MnFePtAl3 (I4/mmm)

MnFePtAl3 was built from Fe2PtAl3 (P4/mmm) by replacing 50% of the Fe by Mn in an ordered pattern.

Method
The geometry is from PBEsol (420 eV cutoff) under symmetry constraints. Values from the machine-learned potential PET-OMat-S and r2SCAN follow a separate relaxation.

Computing times, on virtual CPUs of a shared AMD EPYC server
Method | k-points | One run
PBEsol | 8×8×8 | 1.7 min on 1 CPU
r2SCAN | 8×8×8 | 96 s on 1 CPU
PET-OMat-S | n/a | under 1 s on 1 CPU
PBEsol+DMFT (w2dynamics) | 8×8×8 | not given
One run is the wall time to compute the 12-atom cell from scratch, at fixed geometry with those k-points, plus any analysis of its bands, orbitals and charges, which differs between methods. DMFT's k-points and times are for primitive cells, which can have fewer atoms, and one run covers its bands and all the iterations of its loop.

The formation energy's elemental references include antiferromagnetic fcc Mn. The density of states is a broadened average over interpolated bands, and can be 20% or more from the value at the Fermi level itself. Bulk MnFePtAl3 was computed with parallel spins. At its relaxed geometry under PBEsol, the lower of two antiparallel starts ends within 15 meV per magnetic atom, so the true order is left open.

Structure
{"space_group": "I4/mmm (No. 139)", "abc_angstrom": [4.182, 4.182, 17.262], "angles": [90, 90, 90], "sites": [["Al", "4d", 0, 0.5, 0.25], ["Al", "8g", 0, 0.5, 0.093], ["Mn", "4e", 0, 0, 0.1713], ["Fe", "4e", 0, 0, 0.3296], ["Pt", "2a", 0, 0, 0], ["Pt", "2b", 0, 0, 0.5]]}

Properties
Property | PBEsol | PET-OMat-S | r2SCAN
Formation energy (eV/atom) | −0.520 | −0.513 | n/a
Spin moment per atom (μB) | 0.30 | n/a | 0.87
Volume per atom (Å³) | 12.58 | 12.93 | n/a
Bulk modulus (GPa) | n/a | 166 | n/a
Density of states within 0.4 eV of E_F (states/eV per atom) | 0.71 | n/a | 0.48

It has no band gap in PBEsol, and the states at the Fermi level are mainly Mn d and Fe d. The hybrid HSE06 in a DFT program has no result, as its electronic state failed the program's own checks. Dynamical mean-field theory (PBEsol+DMFT in w2dynamics; U = 6.6 eV and J = 0.82 eV on Fe d; U = 6 eV and J = 0.76 eV on Mn d) describes the paramagnet at 600 K. Such results depend on U and J. The paramagnet is a metal whose quasiparticles are damped, so its mass enhancement is rough. It has a mass enhancement of 2.5 and unscreened d moments of up to 1.6 μB.

Stability
At 0 K, PET-OMat-S finds it unstable, with imaginary vibration in a supercell of 48 atoms (down to 87i cm⁻¹). Its PBEsol energy of mixing from Fe2PtAl3 and Mn2PtAl3 in the P4/mmm structure is +11 meV/atom.